Crystal record: ZrTiV2N4 (P2/m)

The starting structure is that of ZrN (Fm-3m), with 1/2 of the Zr replaced by V and 1/4 of the Zr replaced by Ti in one ordered arrangement.

VASP relaxed the cell in r2SCAN, with PBE PAW potentials (N, Ti_sv, V_sv, Zr_sv), a 520 eV cutoff, Gaussian smearing of 0.1 eV. A copy was also relaxed with PBE (VASP) and the machine-learned potential MACE-MPA-0.

Computing times, on virtual CPUs of a shared server
Method | k-points | One run
r2SCAN (VASP) | 7×11×7 | not given
r2SCAN (GPAW) | 7×11×7 | 13 min on 8 CPUs
PBE (VASP) | 7×11×7 | not given
SCAN (VASP) | 7×11×7 | not given
MACE-MPA-0 | n/a | under 1 s on 1 CPU
One run is the wall time to compute the 8-atom cell from scratch, at fixed geometry with those k-points, plus any analysis of its bands, orbitals and charges, which differs between methods.

A machine-learned potential finds that this structure, once disturbed, distorts and gains at least 10 meV per atom. The density of states is a broadened average over interpolated bands, and can be 20% or more from the value at the Fermi level itself. The properties listed below are for a state without spin. A further run found that under PBE a magnetic state lies lower, so the missing moment comes from the set-up and isn't that functional's prediction.

Monoclinic, P2/m (No. 10), with a = 5.179 Å, b = 3.039 Å, c = 5.263 Å, β = 109.8°
N 2m (0.243, 0, 0.258), 2n (0.237, 1/2, 0.735)
Ti 1h (1/2, 1/2, 1/2)
V 1c (0, 0, 1/2), 1b (0, 1/2, 0)
Zr 1d (1/2, 0, 0)

Method | Formation energy (eV/atom) | Volume per atom (Å³) | Bulk modulus (GPa) | Density of states at E_F (states/eV per atom)
r2SCAN | −1.531 | 9.75 | n/a | 0.52
PBE | −1.321 | 9.82 | n/a | 0.55
MACE-MPA-0 | −1.326 | 9.73 | 244 | n/a

It has no band gap in r2SCAN, and the states at the Fermi level are mainly V d. The tight-binding model GFN1-xTB has no result, as it relaxes the parent to another structure.

At 0 K, MACE-MPA-0 finds it unstable, with imaginary vibration at the zone centre (down to 95i cm⁻¹).